Relaxed structures: Ti

Films of Ti with (11-20) faces were cut to different thicknesses. Each has the bulk's composition, and bare surfaces. The in-plane lattice was held at the bulk's, and all atoms relaxed.

The (11-20) surface of Ti (P63/mmc), 5.9 Å film, relaxed in PBE (VASP):
8
Lattice="4.6426 0 0 0 5.0803 0 0 0 17.3996" pbc="T T F"
Ti 3.482 1.018 6.621
Ti 1.161 4.062 6.621
Ti 1.161 1.711 8.015
Ti 3.482 3.369 8.015
Ti 3.482 0.829 9.385
Ti 1.161 4.252 9.385
Ti 1.161 1.522 10.778
Ti 3.482 3.558 10.778

The (11-20) surface of Ti (P63/mmc), 7.3 Å film, relaxed in PBE (VASP):
10
Lattice="4.6426 0 0 0 5.0803 0 0 0 18.8661" pbc="T T F"
Ti 3.482 1.02 6.614
Ti 1.161 4.06 6.614
Ti 1.161 1.71 8.008
Ti 3.482 3.37 8.008
Ti 3.482 0.87 9.433
Ti 1.161 4.21 9.433
Ti 1.161 1.71 10.858
Ti 3.482 3.37 10.858
Ti 3.482 1.02 12.252
Ti 1.161 4.06 12.252

The (11-20) surface of Ti (P63/mmc), 8.8 Å film, relaxed in PBE (VASP):
12
Lattice="4.6426 0 0 0 5.0803 0 0 0 20.3327" pbc="T T F"
Ti 3.482 1.015 6.609
Ti 1.161 4.065 6.609
Ti 1.161 1.715 8.003
Ti 3.482 3.365 8.003
Ti 3.482 0.873 9.425
Ti 1.161 4.207 9.425
Ti 1.161 1.667 10.907
Ti 3.482 3.413 10.907
Ti 3.482 0.825 12.33
Ti 1.161 4.255 12.33
Ti 1.161 1.525 13.723
Ti 3.482 3.556 13.723

The (11-20) surface of Ti (P63/mmc), 10.3 Å film, relaxed in PBE (VASP):
14
Lattice="4.6426 0 0 0 5.0803 0 0 0 21.7992" pbc="T T F"
Ti 3.482 1.015 6.617
Ti 1.161 4.065 6.617
Ti 1.161 1.719 8.003
Ti 3.482 3.362 8.003
Ti 3.482 0.863 9.432
Ti 1.161 4.218 9.432
Ti 1.161 1.679 10.9
Ti 3.482 3.401 10.9
Ti 3.482 0.863 12.367
Ti 1.161 4.218 12.367
Ti 1.161 1.719 13.796
Ti 3.482 3.362 13.796
Ti 3.482 1.015 15.182
Ti 1.161 4.065 15.182
